Y4Zn4AlPb (P4/m)

Y4Zn4AlPb was built from Y2Zn2In (P4/mbm) by replacing In by Pb, then replacing 50% of the Pb by Al in an ordered pattern.

The geometry is from r2SCAN (our DFT code, 500 eV cutoff) under symmetry constraints. Single-point runs followed with the hybrid HSE06 (our DFT code). Values from PBEsol (our DFT code) and the machine-learned potential PET-OMat-S follow a separate relaxation.

Computing times, on virtual CPUs of a shared Intel Xeon server
Method | k-points | One run
r2SCAN (our DFT code) | 5×5×7 | 1.9 min on 1 CPU
r2SCAN (VASP) | 5×5×7 | not given
PBEsol (our DFT code) | 5×5×7 | 78 s on 1 CPU
r2SCAN+SOC (our DFT code) | 5×5×7 | 2.4 min on 2 CPUs
HSE06 (our DFT code) | 5×5×7 | 1.7 min on 6 CPUs
PET-OMat-S | n/a | under 1 s on 1 CPU
One run is the wall time to compute the 10-atom cell from scratch, at fixed geometry with those k-points, plus any analysis of its bands, orbitals and charges, which differs between methods.

HSE06 tends to make a metal's bands too wide and its moments too large, so a GGA is often nearer to measurement. The density of states is a broadened average over interpolated bands, and can be 20% or more from the value at the Fermi level itself.

data_Y4Zn4AlPb
_symmetry_space_group_name_H-M 'P4/m'
_symmetry_Int_Tables_number 83
_cell_length_a 7.063
_cell_length_b 7.063
_cell_length_c 4.489
_cell_angle_alpha 90
_cell_angle_beta 90
_cell_angle_gamma 90
loop_
_atom_site_label
_atom_site_fract_x
_atom_site_fract_y
_atom_site_fract_z
Zn1 0.1119 0.3644 0.5
Y1 0.3243 0.1711 0
Al1 0 0 0.5
Pb1 0.5 0.5 0.5

Method | Formation energy (eV/atom) | Volume per atom (Å³) | Bulk modulus (GPa) | Density of states within 0.4 eV of E_F (states/eV per atom)
r2SCAN | −0.500 | 22.39 | n/a | 0.59
HSE06 | n/a | n/a | n/a | 0.47
PBEsol | −0.441 | 21.70 | n/a | 0.68
PET-OMat-S | −0.426 | 22.66 | 62 | n/a

It has no band gap in r2SCAN. It has none in HSE06 either.

At 0 K, PBEsol finds no imaginary vibration at the zone centre. Its r2SCAN energy of mixing from Y2Zn2Pb and Y2Zn2Al in the P4/mbm structure is −15 meV/atom.